Orthorhombic Tl2MnGe2O6 from first principles

The starting structure is that of Na2ZnSi2O6 (Fdd2), with Zn replaced by Mn, Na replaced by Tl, and Si replaced by Ge.

Method
VASP relaxed the atoms and the lattice in PBE+U, with PBE PAW potentials (O, Mn_pv, Ge_d, Tl_d), a 520 eV cutoff, Gaussian smearing of 0.05 eV, U = 3.9 eV on Mn d and 4×4×4 k-points along the computed cell's own vectors. r2SCAN was run once at that geometry, with no U, from the same starting spins. The spins are collinear and spin–orbit coupling is left out, so no moment has an orbital part. An atom's moment is the part within a sphere round it, so the atoms' moments needn't add up to the cell's. In a test, such moments on V to Ni lay typically 0.2 to 0.4 μB from measured ordered moments. In a test, a search of spin orders like the one below ended with antiparallel spins for three in four known antiferromagnets, and with parallel ones for seven in eight ferromagnets.

Computing times, on virtual CPUs of a shared Intel Xeon server
Method | k-points | Work | Runs | Total CPU time
PBE+U (VASP) | 4×4×4 | 1 cell of 22 atoms, relaxed | 3 | 1.9 h
r2SCAN (VASP) | 4×4×4 | 1 cell of 22 atoms, fixed geometry | 1 | 73 min
A total includes any relaxation, mostly from another method's geometry, and further runs for band edges, spin states, other properties or references, whose cells and meshes can differ.

The PBE+U formation energy is against the pure elements, each relaxed by the same method but with no U on Mn. It includes the fitted corrections of Wang et al. (2021) that the Materials Project uses: −0.687 eV for each O and −1.668 eV for each Mn. In a test on known compounds, such values lay typically 0.05 eV per atom from measured enthalpies, and over 0.18 in one case of ten. It doesn't show whether the crystal is stable against other compounds.

Results
Property | Method and value
Net spin moment of the 22-atom cell | PBE+U gives 10.00 μB, r2SCAN gives 9.99 μB
Formation energy | PBE+U gives −1.788 eV/atom
Volume | PBE+U gives 17.95 Å³ per atom

In PBE+U the state given has parallel spins, and a gap at the computed k-points. Its spins started with sizes of 5 μB on Mn. The crystal was first relaxed from a start with parallel spins, and one other pattern of signs was then tried at that geometry. The first state is the one given. The other had antiparallel spins that cancel, and lay within 1 meV per atom of Mn of it, above or below. So small a difference leaves the true order open. The relaxation kept the symmetry of the atoms and their starting spins. Any distortions of under 0.02 Å were then averaged out.

Structure
The crystal is orthorhombic (Fdd2). Its 22-atom cell in extended XYZ format, in Å:
22
Lattice="-4.0741 0 -3.9004 4.0741 0 -3.9004 -4.0741 -12.4226 0" pbc="T T T"
O 2.385 -0.74 -2.839
O -6.459 -11.683 -2.839
O -0.348 -6.951 -4.789
O -3.727 -5.471 -4.789
O -0.705 -2.784 -0.678
O -3.37 -9.638 -0.678
O -5.407 -8.996 -2.628
O 1.333 -3.427 -2.628
O 0.604 -1.767 -4.939
O -4.678 -10.656 -4.939
O -1.433 -4.444 -2.989
O -2.641 -7.978 -2.989
Mn 0 0 -5.856
Mn -2.037 -6.211 -3.906
Ge 1.87 -2.117 -3.781
Ge -5.944 -10.306 -3.781
Ge -3.907 -8.328 -1.831
Ge -0.167 -4.094 -1.831
Tl -2.066 -1.785 -3.963
Tl -2.008 -10.638 -3.963
Tl -4.045 -7.996 -5.913
Tl -0.029 -4.427 -5.913

Spin moments in μB, in the same order of atoms:
PBE+U: 0.02 0.02 0.02 0.02 0.01 0.01 0.01 0.01 0.02 0.02 0.02 0.02 4.56 4.56 0.02 0.02 0.02 0.02 0.00 0.00 0.00 0.00
r2SCAN: 0.04 0.04 0.04 0.04 0.01 0.01 0.01 0.01 0.04 0.04 0.04 0.04 4.45 4.45 0.02 0.02 0.02 0.02 0.00 0.00 0.00 0.00